Relaxed structures: GaN

Biaxial strain was applied to GaN in the (0001) plane. Positive strain is tensile. The atoms and the rest of the lattice relaxed, so that the only stress is the imposed one.

GaN (R3m), relaxed in r2SCAN+D4:
{"group": "R3m", "cell": {"a": 3.171, "c": 38.792}, "sites": [["Ga", "3a", 0, 0, 0.1331], ["Ga", "3a", 0, 0, 0.2664], ["Ga", "3a", 0, 0, 0.533], ["Ga", "3a", 0, 0, 0.733], ["Ga", "3a", 0, 0, 0.9997], ["N", "3a", 0, 0, 0.083], ["N", "3a", 0, 0, 0.2163], ["N", "3a", 0, 0, 0.4829], ["N", "3a", 0, 0, 0.6829], ["N", "3a", 0, 0, 0.9496]]}

GaN (R3m), -1.6% biaxial strain in the (0001) plane, relaxed in r2SCAN:
{"group": "R3m", "cell": {"a": 3.13, "c": 39.207}, "sites": [["Ga", "3a", 0, 0, 0.0005], ["Ga", "3a", 0, 0, 0.2672], ["Ga", "3a", 0, 0, 0.4673], ["Ga", "3a", 0, 0, 0.7339], ["Ga", "3a", 0, 0, 0.8672], ["N", "3a", 0, 0, 0.0501], ["N", "3a", 0, 0, 0.3168], ["N", "3a", 0, 0, 0.5168], ["N", "3a", 0, 0, 0.7835], ["N", "3a", 0, 0, 0.9168]]}

GaN (R3m), -1.6% biaxial strain in the (0001) plane, relaxed in PBEsol:
{"group": "R3m", "cell": {"a": 3.13, "c": 39.221}, "sites": [["Ga", "3a", 0, 0, 0.1328], ["Ga", "3a", 0, 0, 0.2661], ["Ga", "3a", 0, 0, 0.5327], ["Ga", "3a", 0, 0, 0.7327], ["Ga", "3a", 0, 0, 0.9995], ["N", "3a", 0, 0, 0.0832], ["N", "3a", 0, 0, 0.2166], ["N", "3a", 0, 0, 0.4832], ["N", "3a", 0, 0, 0.6832], ["N", "3a", 0, 0, 0.9499]]}

GaN (R3m), -0.8% biaxial strain in the (0001) plane, relaxed in r2SCAN:
{"group": "R3m", "cell": {"a": 3.156, "c": 39.063}, "sites": [["Ga", "3a", 0, 0, 0.1329], ["Ga", "3a", 0, 0, 0.2663], ["Ga", "3a", 0, 0, 0.5329], ["Ga", "3a", 0, 0, 0.7329], ["Ga", "3a", 0, 0, 0.9996], ["N", "3a", 0, 0, 0.0831], ["N", "3a", 0, 0, 0.2164], ["N", "3a", 0, 0, 0.483], ["N", "3a", 0, 0, 0.6831], ["N", "3a", 0, 0, 0.9498]]}

GaN (R3m), -0.8% biaxial strain in the (0001) plane, relaxed in PBEsol:
{"group": "R3m", "cell": {"a": 3.156, "c": 39.073}, "sites": [["Ga", "3a", 0, 0, 0.1329], ["Ga", "3a", 0, 0, 0.2663], ["Ga", "3a", 0, 0, 0.5329], ["Ga", "3a", 0, 0, 0.7329], ["Ga", "3a", 0, 0, 0.9996], ["N", "3a", 0, 0, 0.0831], ["N", "3a", 0, 0, 0.2164], ["N", "3a", 0, 0, 0.483], ["N", "3a", 0, 0, 0.6831], ["N", "3a", 0, 0, 0.9498]]}

GaN (R3m), +0.8% biaxial strain in the (0001) plane, relaxed in r2SCAN:
{"group": "R3m", "cell": {"a": 3.207, "c": 38.786}, "sites": [["Ga", "3a", 0, 0, 0.0001], ["Ga", "3a", 0, 0, 0.2669], ["Ga", "3a", 0, 0, 0.4669], ["Ga", "3a", 0, 0, 0.7335], ["Ga", "3a", 0, 0, 0.8668], ["N", "3a", 0, 0, 0.0505], ["N", "3a", 0, 0, 0.3172], ["N", "3a", 0, 0, 0.5172], ["N", "3a", 0, 0, 0.7838], ["N", "3a", 0, 0, 0.9172]]}

GaN (R3m), +0.8% biaxial strain in the (0001) plane, relaxed in PBEsol:
{"group": "R3m", "cell": {"a": 3.207, "c": 38.787}, "sites": [["Ga", "3a", 0, 0, 0.0001], ["Ga", "3a", 0, 0, 0.2669], ["Ga", "3a", 0, 0, 0.4669], ["Ga", "3a", 0, 0, 0.7335], ["Ga", "3a", 0, 0, 0.8668], ["N", "3a", 0, 0, 0.0505], ["N", "3a", 0, 0, 0.3172], ["N", "3a", 0, 0, 0.5172], ["N", "3a", 0, 0, 0.7838], ["N", "3a", 0, 0, 0.9172]]}

GaN (R3m), +1.6% biaxial strain in the (0001) plane, relaxed in r2SCAN:
{"group": "R3m", "cell": {"a": 3.232, "c": 38.651}, "sites": [["Ga", "3a", 0, 0, 0.1333], ["Ga", "3a", 0, 0, 0.2666], ["Ga", "3a", 0, 0, 0.5332], ["Ga", "3a", 0, 0, 0.7332], ["Ga", "3a", 0, 0, 0], ["N", "3a", 0, 0, 0.0827], ["N", "3a", 0, 0, 0.2161], ["N", "3a", 0, 0, 0.4827], ["N", "3a", 0, 0, 0.6827], ["N", "3a", 0, 0, 0.9494]]}

GaN (R3m), +1.6% biaxial strain in the (0001) plane, relaxed in PBEsol:
{"group": "R3m", "cell": {"a": 3.232, "c": 38.648}, "sites": [["Ga", "3a", 0, 0, 0.1333], ["Ga", "3a", 0, 0, 0.2666], ["Ga", "3a", 0, 0, 0.5332], ["Ga", "3a", 0, 0, 0.7332], ["Ga", "3a", 0, 0, 0], ["N", "3a", 0, 0, 0.0827], ["N", "3a", 0, 0, 0.216], ["N", "3a", 0, 0, 0.4827], ["N", "3a", 0, 0, 0.6827], ["N", "3a", 0, 0, 0.9494]]}

GaN (R3m), +1.6% biaxial strain in the (0001) plane, relaxed in r2SCAN+D4:
{"group": "R3m", "cell": {"a": 3.221, "c": 38.515}, "sites": [["Ga", "3a", 0, 0, 0.1333], ["Ga", "3a", 0, 0, 0.2666], ["Ga", "3a", 0, 0, 0.5332], ["Ga", "3a", 0, 0, 0.7332], ["Ga", "3a", 0, 0, 0], ["N", "3a", 0, 0, 0.0827], ["N", "3a", 0, 0, 0.216], ["N", "3a", 0, 0, 0.4827], ["N", "3a", 0, 0, 0.6827], ["N", "3a", 0, 0, 0.9494]]}

GaN (R3m), +1.6% biaxial strain in the (0001) plane, other dimensions held, relaxed in r2SCAN:
{"group": "R3m", "cell": {"a": 3.232, "c": 38.923}, "sites": [["Ga", "3a", 0, 0, 0.1332], ["Ga", "3a", 0, 0, 0.2665], ["Ga", "3a", 0, 0, 0.5331], ["Ga", "3a", 0, 0, 0.7331], ["Ga", "3a", 0, 0, 0.9999], ["N", "3a", 0, 0, 0.0828], ["N", "3a", 0, 0, 0.2161], ["N", "3a", 0, 0, 0.4828], ["N", "3a", 0, 0, 0.6828], ["N", "3a", 0, 0, 0.9495]]}

GaN (R3m), +1.6% biaxial strain in the (0001) plane, other dimensions held, relaxed in PBEsol:
{"group": "R3m", "cell": {"a": 3.232, "c": 38.929}, "sites": [["Ga", "3a", 0, 0, 0.1332], ["Ga", "3a", 0, 0, 0.2665], ["Ga", "3a", 0, 0, 0.5331], ["Ga", "3a", 0, 0, 0.7331], ["Ga", "3a", 0, 0, 0.9999], ["N", "3a", 0, 0, 0.0828], ["N", "3a", 0, 0, 0.2161], ["N", "3a", 0, 0, 0.4828], ["N", "3a", 0, 0, 0.6828], ["N", "3a", 0, 0, 0.9495]]}
